Orthorhombic PbGe2WO8 from first principles

PbGe2WO8 was derived from SnGe2SiO8 (Cmm2; itself made from GeO2 by substitution) by replacing Si by W, then replacing Sn by Pb.

The geometry is from PBEsol (VASP, 520 eV cutoff) under symmetry constraints. Values from the machine-learned potential MACE-MPA-0 follow a separate relaxation.

Computing times, on virtual CPUs of a shared server
Method | k-points | One run
PBEsol (VASP) | 7×7×5 | 6.4 min on 1 CPU
TPSS (VASP) | 7×7×5 | 2.9 min on 4 CPUs
MACE-MPA-0 | n/a | under 1 s on 1 CPU
One run is the wall time to compute the 12-atom cell from scratch, at fixed geometry with those k-points, plus any analysis of its bands, orbitals and charges, which differs between methods.

The density of states is a broadened average over interpolated bands, and can be 20% or more from the value at the Fermi level itself.

data_PbGe2WO8
_symmetry_space_group_name_H-M 'Cmm2'
_symmetry_Int_Tables_number 35
_cell_length_a 6.438
_cell_length_b 6.73
_cell_length_c 6.369
_cell_angle_alpha 90
_cell_angle_beta 90
_cell_angle_gamma 90
loop_
_atom_site_label
_atom_site_fract_x
_atom_site_fract_y
_atom_site_fract_z
O1 0.2936 0 0.0358
O2 0 0.1977 0.2564
O3 0.2953 0 0.4577
O4 0 0.1694 0.7416
W1 0 0 0.4941
Ge1 0 0.5 0.2446
Ge2 0 0 0.0226
Pb1 0 0.5 0.7559

At 0 K, MACE-MPA-0 finds no imaginary vibration in a supercell of 48 atoms.

Method | Formation energy (eV/atom) | Volume per atom (Å³) | Bulk modulus (GPa) | Density of states within 0.4 eV of E_F (states/eV per atom)
PBEsol | −1.587 | 11.50 | n/a | 0.22
MACE-MPA-0 | n/a | 11.69 | 145 | n/a

It has no band gap in PBEsol, and the states at the Fermi level are mainly O p and W d.